Relaxed structures: Zr2Sn3S5Se5

In Zr2Sn3S5Se5, one S atom in 15 (site 3 of 5) was replaced by P, Cl or Br. All runs used one cell of 45 atoms, in which the atoms and the lattice relaxed.

Zr2Sn3S5Se5 (P3m1), relaxed in r2SCAN+D3(BJ):
{"group": "P3m1", "cell": {"a": 3.74, "c": 30.295}, "sites": [["S", "1b", "1/3", "2/3", 0.1491], ["S", "1b", "1/3", "2/3", 0.3504], ["S", "1c", "2/3", "1/3", 0.0512], ["S", "1c", "2/3", "1/3", 0.4434], ["S", "1c", "2/3", "1/3", 0.8539], ["Se", "1b", "1/3", "2/3", 0.5444], ["Se", "1b", "1/3", "2/3", 0.7536], ["Se", "1b", "1/3", "2/3", 0.9524], ["Se", "1c", "2/3", "1/3", 0.2492], ["Se", "1c", "2/3", "1/3", 0.65], ["Sn", "1a", 0, 0, 0.1966], ["Sn", "1a", 0, 0, 0.5972], ["Sn", "1a", 0, 0, 0.8063], ["Zr", "1a", 0, 0, 0.0056], ["Zr", "1a", 0, 0, 0.3969]]}

Zr2Sn3S5Se5 (P3m1), relaxed in rVV10:
{"group": "P3m1", "cell": {"a": 3.806, "c": 30.026}, "sites": [["S", "1b", "1/3", "2/3", 0.6501], ["S", "1b", "1/3", "2/3", 0.853], ["S", "1c", "2/3", "1/3", 0.1444], ["S", "1c", "2/3", "1/3", 0.556], ["S", "1c", "2/3", "1/3", 0.9486], ["Se", "1b", "1/3", "2/3", 0.049], ["Se", "1b", "1/3", "2/3", 0.2483], ["Se", "1b", "1/3", "2/3", 0.4569], ["Se", "1c", "2/3", "1/3", 0.3472], ["Se", "1c", "2/3", "1/3", 0.7493], ["Sn", "1a", 0, 0, 0.1936], ["Sn", "1a", 0, 0, 0.4021], ["Sn", "1a", 0, 0, 0.8038], ["Zr", "1a", 0, 0, 0.6031], ["Zr", "1a", 0, 0, 0.9945]]}

Zr2Sn3S5Se5 (P3m1), relaxed in r2SCAN+D3(BJ)-ATM:
{"group": "P3m1", "cell": {"a": 3.744, "c": 30.522}, "sites": [["S", "1b", "1/3", "2/3", 0.6493], ["S", "1b", "1/3", "2/3", 0.8505], ["S", "1c", "2/3", "1/3", 0.1465], ["S", "1c", "2/3", "1/3", 0.557], ["S", "1c", "2/3", "1/3", 0.9492], ["Se", "1b", "1/3", "2/3", 0.0472], ["Se", "1b", "1/3", "2/3", 0.246], ["Se", "1b", "1/3", "2/3", 0.4553], ["Se", "1c", "2/3", "1/3", 0.3505], ["Se", "1c", "2/3", "1/3", 0.7511], ["Sn", "1a", 0, 0, 0.1938], ["Sn", "1a", 0, 0, 0.4029], ["Sn", "1a", 0, 0, 0.8033], ["Zr", "1a", 0, 0, 0.6031], ["Zr", "1a", 0, 0, 0.9944]]}

P substituting for S (site 3 of 5) in Zr2Sn3S5Se5 (P3m1), 1 in 15, relaxed in r2SCAN+D3(BJ):
{"group": "P31m", "cell": {"a": 6.487, "c": 29.865}, "sites": [["P", "1a", 0, 0, 0.3462], ["S", "1a", 0, 0, 0.1521], ["S", "2b", "1/3", "2/3", 0.1521], ["S", "2b", "1/3", "2/3", 0.3484], ["S", "3c", 0, 0.6666, 0.0534], ["S", "3c", 0, 0.6667, 0.8539], ["S", "3c", 0, 0.668, 0.4428], ["Se", "1a", 0, 0, 0.5406], ["Se", "1a", 0, 0, 0.7523], ["Se", "1a", 0, 0, 0.9534], ["Se", "2b", "1/3", "2/3", 0.5406], ["Se", "2b", "1/3", "2/3", 0.7523], ["Se", "2b", "1/3", "2/3", 0.9534], ["Se", "3c", 0, 0.6666, 0.6477], ["Se", "3c", 0, 0.6668, 0.2537], ["Sn", "3c", 0, 0.3329, 0.2004], ["Sn", "3c", 0, 0.3332, 0.594], ["Sn", "3c", 0, 0.3333, 0.8057], ["Zr", "3c", 0, 0.3303, 0.3952], ["Zr", "3c", 0, 0.3333, 0.0073]]}

P substituting for S (site 3 of 5) in Zr2Sn3S5Se5 (P3m1), 1 in 15, relaxed in rVV10:
{"group": "P31m", "cell": {"a": 6.604, "c": 29.599}, "sites": [["P", "1a", 0, 0, 0.346], ["S", "1a", 0, 0, 0.1498], ["S", "2b", "1/3", "2/3", 0.1497], ["S", "2b", "1/3", "2/3", 0.3486], ["S", "3c", 0, 0.6665, 0.0532], ["S", "3c", 0, 0.6667, 0.8555], ["S", "3c", 0, 0.668, 0.4439], ["Se", "1a", 0, 0, 0.5394], ["Se", "1a", 0, 0, 0.7502], ["Se", "1a", 0, 0, 0.9517], ["Se", "2b", "1/3", "2/3", 0.5394], ["Se", "2b", "1/3", "2/3", 0.7502], ["Se", "2b", "1/3", "2/3", 0.9517], ["Se", "3c", 0, 0.6665, 0.6507], ["Se", "3c", 0, 0.6667, 0.2551], ["Sn", "3c", 0, 0.3329, 0.1997], ["Sn", "3c", 0, 0.3332, 0.5949], ["Sn", "3c", 0, 0.3333, 0.8056], ["Zr", "3c", 0, 0.329, 0.3956], ["Zr", "3c", 0, 0.3333, 0.0069]]}

P substituting for S (site 3 of 5) in Zr2Sn3S5Se5 (P3m1), 1 in 15, relaxed in r2SCAN+D3(BJ)-ATM:
{"group": "P31m", "cell": {"a": 6.491, "c": 30.124}, "sites": [["P", "1a", 0, 0, 0.3467], ["S", "1a", 0, 0, 0.1526], ["S", "2b", "1/3", "2/3", 0.1527], ["S", "2b", "1/3", "2/3", 0.3487], ["S", "3c", 0, 0.6666, 0.053], ["S", "3c", 0, 0.6667, 0.8534], ["S", "3c", 0, 0.6679, 0.4425], ["Se", "1a", 0, 0, 0.5408], ["Se", "1a", 0, 0, 0.7527], ["Se", "1a", 0, 0, 0.9538], ["Se", "2b", "1/3", "2/3", 0.5408], ["Se", "2b", "1/3", "2/3", 0.7527], ["Se", "2b", "1/3", "2/3", 0.9538], ["Se", "3c", 0, 0.6666, 0.6471], ["Se", "3c", 0, 0.6668, 0.2535], ["Sn", "3c", 0, 0.3329, 0.2006], ["Sn", "3c", 0, 0.3332, 0.5938], ["Sn", "3c", 0, 0.3333, 0.8056], ["Zr", "3c", 0, 0.3303, 0.3952], ["Zr", "3c", 0, 0.3333, 0.0073]]}

Cl substituting for S (site 3 of 5) in Zr2Sn3S5Se5 (P3m1), 1 in 15, spin-polarized, relaxed in r2SCAN+D3(BJ):
{"group": "P31m", "cell": {"a": 6.478, "c": 30.321}, "sites": [["Cl", "1a", 0, 0, 0.3498], ["S", "1a", 0, 0, 0.1486], ["S", "2b", "1/3", "2/3", 0.1487], ["S", "2b", "1/3", "2/3", 0.3499], ["S", "3c", 0, 0.6667, 0.0509], ["S", "3c", 0, 0.6667, 0.8538], ["S", "3c", 0, 0.6769, 0.4442], ["Se", "1a", 0, 0, 0.5444], ["Se", "1a", 0, 0, 0.7536], ["Se", "1a", 0, 0, 0.9522], ["Se", "2b", "1/3", "2/3", 0.5443], ["Se", "2b", "1/3", "2/3", 0.7536], ["Se", "2b", "1/3", "2/3", 0.9522], ["Se", "3c", 0, 0.6666, 0.65], ["Se", "3c", 0, 0.6669, 0.2488], ["Sn", "3c", 0, 0.3331, 0.1961], ["Sn", "3c", 0, "1/3", 0.8062], ["Sn", "3c", 0, 0.3334, 0.5972], ["Zr", "3c", 0, 0.3333, 0.0053], ["Zr", "3c", 0, 0.3581, 0.3989]]}

Cl substituting for S (site 3 of 5) in Zr2Sn3S5Se5 (P3m1), 1 in 15, spin-polarized, relaxed in rVV10:
{"group": "P31m", "cell": {"a": 6.595, "c": 30.048}, "sites": [["Cl", "1a", 0, 0, 0.3492], ["S", "1a", 0, 0, 0.1465], ["S", "2b", "1/3", "2/3", 0.1466], ["S", "2b", "1/3", "2/3", 0.3493], ["S", "3c", 0, "2/3", 0.0511], ["S", "3c", 0, 0.6667, 0.8556], ["S", "3c", 0, 0.6775, 0.4445], ["Se", "1a", 0, 0, 0.5431], ["Se", "1a", 0, 0, 0.7518], ["Se", "1a", 0, 0, 0.9509], ["Se", "2b", "1/3", "2/3", 0.5431], ["Se", "2b", "1/3", "2/3", 0.7518], ["Se", "2b", "1/3", "2/3", 0.9509], ["Se", "3c", 0, 0.6666, 0.6528], ["Se", "3c", 0, 0.6669, 0.2502], ["Sn", "3c", 0, 0.3332, 0.1956], ["Sn", "3c", 0, 0.3333, 0.8064], ["Sn", "3c", 0, 0.3334, 0.598], ["Zr", "3c", 0, 0.3333, 0.0053], ["Zr", "3c", 0, 0.3602, 0.3988]]}

Cl substituting for S (site 3 of 5) in Zr2Sn3S5Se5 (P3m1), 1 in 15, spin-polarized, relaxed in r2SCAN+D3(BJ)-ATM:
{"group": "P31m", "cell": {"a": 6.485, "c": 30.543}, "sites": [["Cl", "1a", 0, 0, 0.3501], ["S", "1a", 0, 0, 0.149], ["S", "2b", "1/3", "2/3", 0.1491], ["S", "2b", "1/3", "2/3", 0.3503], ["S", "3c", 0, 0.6667, 0.0506], ["S", "3c", 0, 0.6667, 0.8534], ["S", "3c", 0, 0.677, 0.4438], ["Se", "1a", 0, 0, 0.5446], ["Se", "1a", 0, 0, 0.754], ["Se", "1a", 0, 0, 0.9526], ["Se", "2b", "1/3", "2/3", 0.5446], ["Se", "2b", "1/3", "2/3", 0.754], ["Se", "2b", "1/3", "2/3", 0.9526], ["Se", "3c", 0, 0.6666, 0.6494], ["Se", "3c", 0, 0.6669, 0.2485], ["Sn", "3c", 0, 0.3332, 0.1962], ["Sn", "3c", 0, 0.3333, 0.8062], ["Sn", "3c", 0, 0.3334, 0.597], ["Zr", "3c", 0, "1/3", 0.0054], ["Zr", "3c", 0, 0.3583, 0.3989]]}

Br substituting for S (site 3 of 5) in Zr2Sn3S5Se5 (P3m1), 1 in 15, spin-polarized, relaxed in r2SCAN+D3(BJ):
{"group": "P31m", "cell": {"a": 6.485, "c": 30.415}, "sites": [["Br", "1a", 0, 0, 0.3456], ["S", "1a", 0, 0, 0.1475], ["S", "2b", "1/3", "2/3", 0.1475], ["S", "2b", "1/3", "2/3", 0.3519], ["S", "3c", 0, 0.6667, 0.8537], ["S", "3c", 0, 0.6667, 0.05], ["S", "3c", 0, 0.6794, 0.4457], ["Se", "1a", 0, 0, 0.5455], ["Se", "1a", 0, 0, 0.7539], ["Se", "1a", 0, 0, 0.9517], ["Se", "2b", "1/3", "2/3", 0.5454], ["Se", "2b", "1/3", "2/3", 0.7539], ["Se", "2b", "1/3", "2/3", 0.9517], ["Se", "3c", 0, 0.6659, 0.2472], ["Se", "3c", 0, 0.6666, 0.6506], ["Sn", "3c", 0, 0.3332, 0.1947], ["Sn", "3c", 0, "1/3", 0.8063], ["Sn", "3c", 0, 0.3334, 0.5981], ["Zr", "3c", 0, 0.3333, 0.0047], ["Zr", "3c", 0, 0.36, 0.4008]]}

Br substituting for S (site 3 of 5) in Zr2Sn3S5Se5 (P3m1), 1 in 15, spin-polarized, relaxed in rVV10:
{"group": "P31m", "cell": {"a": 6.603, "c": 30.136}, "sites": [["Br", "1a", 0, 0, 0.3448], ["S", "1a", 0, 0, 0.1453], ["S", "2b", "1/3", "2/3", 0.1453], ["S", "2b", "1/3", "2/3", 0.3512], ["S", "3c", 0, 0.6667, 0.8555], ["S", "3c", 0, 0.6667, 0.0502], ["S", "3c", 0, 0.6804, 0.446], ["Se", "1a", 0, 0, 0.5443], ["Se", "1a", 0, 0, 0.7521], ["Se", "1a", 0, 0, 0.9504], ["Se", "2b", "1/3", "2/3", 0.5443], ["Se", "2b", "1/3", "2/3", 0.7521], ["Se", "2b", "1/3", "2/3", 0.9504], ["Se", "3c", 0, 0.6655, 0.2486], ["Se", "3c", 0, 0.6666, 0.6536], ["Sn", "3c", 0, 0.3332, 0.1941], ["Sn", "3c", 0, "1/3", 0.8065], ["Sn", "3c", 0, 0.3334, 0.599], ["Zr", "3c", 0, 0.3333, 0.0046], ["Zr", "3c", 0, 0.3623, 0.4008]]}

Br substituting for S (site 3 of 5) in Zr2Sn3S5Se5 (P3m1), 1 in 15, spin-polarized, relaxed in r2SCAN+D3(BJ)-ATM:
{"group": "P31m", "cell": {"a": 6.492, "c": 30.642}, "sites": [["Br", "1a", 0, 0, 0.346], ["S", "1a", 0, 0, 0.1478], ["S", "2b", "1/3", "2/3", 0.1478], ["S", "2b", "1/3", "2/3", 0.3522], ["S", "3c", 0, 0.6667, 0.8533], ["S", "3c", 0, 0.6667, 0.0497], ["S", "3c", 0, 0.6795, 0.4453], ["Se", "1a", 0, 0, 0.5458], ["Se", "1a", 0, 0, 0.7543], ["Se", "1a", 0, 0, 0.9522], ["Se", "2b", "1/3", "2/3", 0.5457], ["Se", "2b", "1/3", "2/3", 0.7543], ["Se", "2b", "1/3", "2/3", 0.9522], ["Se", "3c", 0, 0.666, 0.2468], ["Se", "3c", 0, 0.6666, 0.6502], ["Sn", "3c", 0, 0.3332, 0.1947], ["Sn", "3c", 0, 0.3333, 0.8063], ["Sn", "3c", 0, 0.3334, 0.598], ["Zr", "3c", 0, "1/3", 0.0047], ["Zr", "3c", 0, 0.3603, 0.4008]]}
